Computed properties of Co5AlCu (I4mm)

Co5AlCu was derived from Co5NiCu (I4mm; itself made from Co by substitution) by replacing Ni by Al.

Method
The geometry is from PBEsol (420 eV cutoff) under symmetry constraints. Values from the machine-learned potential PET-OMat-S follow a separate relaxation.

Computing times, on virtual CPUs of a shared AMD EPYC server
Method | k-points | One run
PBEsol | 16×16×16 | 3.6 min on 2 CPUs
PET-OMat-S | n/a | under 1 s on 1 CPU
PBEsol+DMFT (w2dynamics) | 14×14×14 | not given
One run is the wall time to compute the 7-atom cell from scratch, at fixed geometry with those k-points, plus any analysis of its bands, orbitals and charges, which differs between methods. DMFT's k-points and times are for primitive cells, which can have fewer atoms, and one run covers its bands and all the iterations of its loop.

The density of states is a broadened average over interpolated bands, and can be 20% or more from the value at the Fermi level itself. Bulk Co5AlCu was computed with parallel spins. At its relaxed geometry under PBEsol, the lower of two antiparallel starts ends within 15 meV per magnetic atom, so the true order is left open.

Structure
The crystal is tetragonal (I4mm). Its primitive cell in POSCAR format:
Co5AlCu
1.0
0 -2.5624 0
-2.5624 0 0
1.2812 -1.2812 -11.5811
Co Al Cu
5 1 1
Direct
0.4281 0.5719 0.1438
0.2825 0.7175 0.435
0.7148 0.2852 0.5704
0.1427 0.8573 0.7146
0.575 0.425 0.85
0.8563 0.1437 0.2873
0.0006 0.9994 0.9989

Stability
At 0 K, PET-OMat-S finds no imaginary vibration at the zone centre.

Properties
Property | PBEsol | PET-OMat-S
Formation energy (eV/atom) | −0.032 | −0.037
Spin moment per atom (μB) | 0.94 | n/a
Volume per atom (Å³) | 10.86 | 11.30
Bulk modulus (GPa) | n/a | 171
Density of states at E_F (states/eV per atom) | 1.07 | n/a

It has no band gap in PBEsol, and the states at the Fermi level are mainly Co d. The force field EAM disagrees on the bulk modulus, giving 122 GPa. r2SCAN in a DFT program has no result, as it relaxes the crystal to another structure. Dynamical mean-field theory (PBEsol+DMFT in w2dynamics; U = 7.3 eV and J = 0.88 eV on Co d) describes the paramagnet at 600 K. Such results depend on U and J. The paramagnet is a Fermi liquid. It has a mass enhancement of 2.3 and unscreened d moments of up to 0.9 μB.